Relaxed structures: InGa2As3

In InGa2As3, every As atom was replaced by N, P or Sb. Each began in the structure of InGa2As3, and the atoms and the lattice relaxed within its symmetry.

InGa2As3 (Imm2), relaxed in PBEsol+D3(BJ) (SIESTA):
{"group": "Imm2", "cell": {"a": 4.085, "b": 12.269, "c": 5.797}, "sites": [["As", "2a", 0, 0, 0.224], ["As", "4d", 0, 0.3253, 0.2624], ["Ga", "4d", 0, 0.1689, 0], ["In", "2b", 0, 0.5, 0.0013]]}

InGa2N3 (Imm2), relaxed in PBEsol+D3(BJ) (SIESTA):
{"group": "Imm2", "cell": {"a": 3.274, "b": 9.875, "c": 4.671}, "sites": [["Ga", "4d", 0, 0.1696, 0.0006], ["In", "2b", 0, 0.5, 0.0026], ["N", "2a", 0, 0, 0.2104], ["N", "4d", 0, 0.3213, 0.268]]}

InGa2P3 (Imm2), relaxed in PBEsol+D3(BJ) (SIESTA):
{"group": "Imm2", "cell": {"a": 3.927, "b": 11.804, "c": 5.582}, "sites": [["Ga", "4d", 0, 0.1691, 0.9999], ["In", "2b", 0, 0.5, 0.9985], ["P", "2a", 0, 0, 0.778], ["P", "4d", 0, 0.3247, 0.7368]]}

InGa2Sb3 (Imm2), relaxed in PBEsol+D3(BJ) (SIESTA):
{"group": "Imm2", "cell": {"a": 4.389, "b": 13.178, "c": 6.223}, "sites": [["Ga", "4d", 0, 0.1686, 0.0003], ["In", "2b", 0, 0.5, 0.9984], ["Sb", "2a", 0, 0, 0.7728], ["Sb", "4d", 0, 0.3261, 0.7391]]}

InGa2P3 (Imm2), held on the lattice of InGa2As3, relaxed in r2SCAN (VASP):
{"group": "Imm2", "cell": {"a": 4.103, "b": 12.324, "c": 5.828}, "sites": [["Ga", "4d", 0, 0.1691, 0.0016], ["In", "2b", 0, 0.5, 0.9986], ["P", "2a", 0, 0, 0.2229], ["P", "4d", 0, 0.3251, 0.2626]]}

InGa2P3 (Imm2), held on the lattice of InGa2As3, relaxed in PBE (VASP):
{"group": "Imm2", "cell": {"a": 4.162, "b": 12.5, "c": 5.908}, "sites": [["Ga", "4d", 0, 0.1691, 0.0017], ["In", "2b", 0, 0.5, 0.9983], ["P", "2a", 0, 0, 0.2239], ["P", "4d", 0, 0.3255, 0.2622]]}

InGa2P3 (Imm2), held on the lattice of InGa2As3, relaxed in PBEsol+D3(BJ) (SIESTA):
{"group": "Imm2", "cell": {"a": 4.085, "b": 12.27, "c": 5.797}, "sites": [["Ga", "4d", 0, 0.1691, 0.0011], ["In", "2b", 0, 0.5, 0.9994], ["P", "2a", 0, 0, 0.2236], ["P", "4d", 0, 0.3253, 0.2625]]}
